SrEu2Au2 (R-3)

The starting structure is that of Sr3Ag2 (R-3), with the Sr on one of its sites replaced by Eu, and Ag replaced by Au.

Method
VASP relaxed the atoms and the lattice in PBE+U, with PBE PAW potentials (Sr_sv, Eu, Au), a 520 eV cutoff, Gaussian smearing of 0.1 eV, U = 6 eV on Eu f and 4×4×4 k-points along the computed cell's own vectors. The spins are collinear and spin–orbit coupling is left out, so no moment has an orbital part. An atom's moment is the part within a sphere round it, so the atoms' moments needn't add up to the cell's. In a test, a search of spin orders like the one below ended with antiparallel spins for three in four known antiferromagnets, and with parallel ones for seven in eight ferromagnets.

Computing times, on virtual CPUs of a shared server
Method | k-points | Work | Runs | Total CPU time
PBE+U (VASP) | 4×4×4 | 1 cell of 15 atoms, relaxed | 6 | 43 h
A total includes any relaxation, mostly from another method's geometry, and further runs for band edges, spin states, other properties or references, whose cells and meshes can differ.

The PBE+U formation energy is against the pure elements, each relaxed by the same method, and has no fitted corrections. In a test on known compounds, such values lay typically 0.05 eV per atom from measured enthalpies, and over 0.18 in one case of ten. It doesn't show whether the crystal is stable against other compounds.

Structure
The crystal is trigonal (R-3). Its 15-atom cell in JSON:
{"lattice_angstrom": [[4.8137, 2.7792, 6.1357], [-4.8137, 2.7792, 6.1357], [0.0, -5.5584, 6.1357]], "species": ["Sr", "Sr", "Sr", "Eu", "Eu", "Eu", "Eu", "Eu", "Eu", "Au", "Au", "Au", "Au", "Au", "Au"], "fractional": [[0.5, 0.5, 0.5], [0.7017, 0.7017, 0.7017], [0.2983, 0.2983, 0.2983], [0.1011, 0.8346, 0.3421], [0.3421, 0.1011, 0.8346], [0.8346, 0.3421, 0.1011], [0.8989, 0.1654, 0.6579], [0.6579, 0.8989, 0.1654], [0.1654, 0.6579, 0.8989], [0.0914, 0.4537, 0.6623], [0.6623, 0.0914, 0.4537], [0.4537, 0.6623, 0.0914], [0.9086, 0.5463, 0.3377], [0.3377, 0.9086, 0.5463], [0.5463, 0.3377, 0.9086]]}

Spin moments in μB, in the same order of atoms:
PBE+U: 0.01 0.02 0.02 6.78 6.78 6.78 6.78 6.78 6.78 0.00 0.00 0.00 0.00 0.00 0.00

Results
Property | Method and value
Net spin moment of the 15-atom cell | PBE+U gives 43.90 μB
Formation energy | PBE+U gives −0.674 eV/atom
Volume | PBE+U gives 32.83 Å³ per atom

In PBE+U the state given has parallel spins, and no gap or one of under 0.1 eV. Its spins started with sizes of 7 μB on Eu. The crystal was first relaxed from a start with parallel spins, and two other patterns of signs were then tried at that geometry. The first state is the one given. The nearest other had antiparallel spins that cancel, and lay 1 meV per atom of Eu above it. So small a difference leaves the true order open. The relaxation kept the symmetry of the atoms and their starting spins. Any distortions of under 0.02 Å were then averaged out.